Trigonal Re2SeTe3 from first principles

Re2SeTe3 was built from Mo2SeTe3 (P3m1; itself made from MoTe2 by substitution) by replacing Mo by Re.

The geometry is from rev-vdW-DF2 (VASP, 450 eV cutoff) under symmetry constraints. Single-point runs followed with r2SCAN (VASP) and all-electron LDA (VWN) (FLEUR).

Computing times, on virtual CPUs of a shared server
Method | k-points | One run
rev-vdW-DF2 (VASP) | 12×12×3 | not given
LDA (VWN) (FLEUR) | 12×12×3 | 16 min on 8 CPUs
r2SCAN (VASP) | 12×12×3 | not given
One run is the wall time to compute the 6-atom cell from scratch, at fixed geometry with those k-points, plus any analysis of its bands, orbitals and charges, which differs between methods.

A machine-learned potential finds that this structure, once disturbed, distorts and gains at least 98 meV per atom. The density of states is a broadened average over interpolated bands, and can be 20% or more from the value at the Fermi level itself. Bulk Re2SeTe3 was computed with parallel spins. At its relaxed geometry under rev-vdW-DF2, one antiparallel start ends within 15 meV per magnetic atom, so the true order is left open.

Trigonal, P3m1 (No. 156), with a = 3.585 Å, c = 13.176 Å
Se 1b (1/3, 2/3, 0.1268)
Re 1b (1/3, 2/3, 0.7544), 1c (2/3, 1/3, 0.2390)
Te 1b (1/3, 2/3, 0.3712), 1c (2/3, 1/3, 0.8857), 1c (2/3, 1/3, 0.6228)

Formation energy (eV/atom): rev-vdW-DF2 gives 0.160
Spin moment per atom (μB): rev-vdW-DF2 gives 0.12, r2SCAN gives 0.30, LDA (VWN) gives 0.00
Volume per atom (Å³): rev-vdW-DF2 gives 24.44
Density of states at E_F (states/eV per atom): rev-vdW-DF2 gives 0.94, r2SCAN gives 0.46, LDA (VWN) gives 1.05

It has no band gap in rev-vdW-DF2, and the states at the Fermi level are mainly Re d. With 17×17×4 k-points in place of 12×12×3, rev-vdW-DF2 gives a spin moment per atom of 0.09 μB.

In rev-vdW-DF2 it is unstable against its elements.